Ba2Sr4Se3Te3 (C2/m)

This crystal was derived from Ba2SeTe (R-3m) by replacing 66.7% of the Ba by Sr in an ordered pattern.

How was it computed?
The geometry is from r2SCAN (500 eV cutoff) under symmetry constraints. Single-point runs followed with the hybrid HSE06. Values from PBEsol follow a separate relaxation.

Computing times, on virtual CPUs of a shared AMD EPYC server
Method | k-points | One run
r2SCAN | 4×4×3 | 1.8 min on 1 CPU
PBEsol | 4×4×3 | 69 s on 1 CPU
r2SCAN+rVV10 | 4×4×3 | 43 s on 2 CPUs
HSE06 | 2×2×2 | 63 s on 1 CPU
DSH | 2×2×2 | 1.9 min on 1 CPU
One run is the wall time to compute the 12-atom cell from scratch, at fixed geometry with those k-points, plus any analysis of its bands, orbitals and charges, which differs between methods. One run of DSH leaves out the run for its permittivity.

Spin-orbit coupling is left out of the properties listed below, though the crystal holds Te.

Where are the atoms?
The crystal is monoclinic (C2/m). Its primitive cell in extended XYZ format, in Å:
12
Lattice="-7.0124 -4.0438 0.0092 -7.0166 4.051 0.0184 2.3539 -1.359 -7.66" pbc="T T T"
Se -2.389 1.246 -3.821
Se -6.95 1.448 -3.812
Se -4.667 -2.7 -3.821
Te -7.065 3.967 0.018
Te -4.628 0.086 0.009
Te -9.353 0.005 0.018
Sr -11.69 -1.337 -2.007
Sr -2.342 -1.351 -2.025
Sr -4.661 -0.012 -5.617
Sr -6.992 -4.05 -5.617
Ba -7.006 -1.35 -2.018
Ba -9.345 0.001 -5.606

What does the calculation predict?
Property | Method and value
Band gap (eV) | r2SCAN gives 2.13, HSE06 gives 2.49, PBEsol gives 1.56
Formation energy (eV/atom) | r2SCAN gives −2.198, PBEsol gives −1.894
Volume per atom (Å³) | r2SCAN gives 36.22, PBEsol gives 34.66
Mean static permittivity | r2SCAN gives 11.5, PBEsol gives 12.6

In r2SCAN the gap is indirect; the valence edge is mainly Te p; the conduction edge is mainly Sr d and Ba d.

What is known of its stability?
At 0 K, r2SCAN finds no imaginary vibration at the zone centre. Its r2SCAN energy of mixing from Ba2SeTe and Sr2SeTe in the R-3m structure is +14 meV/atom.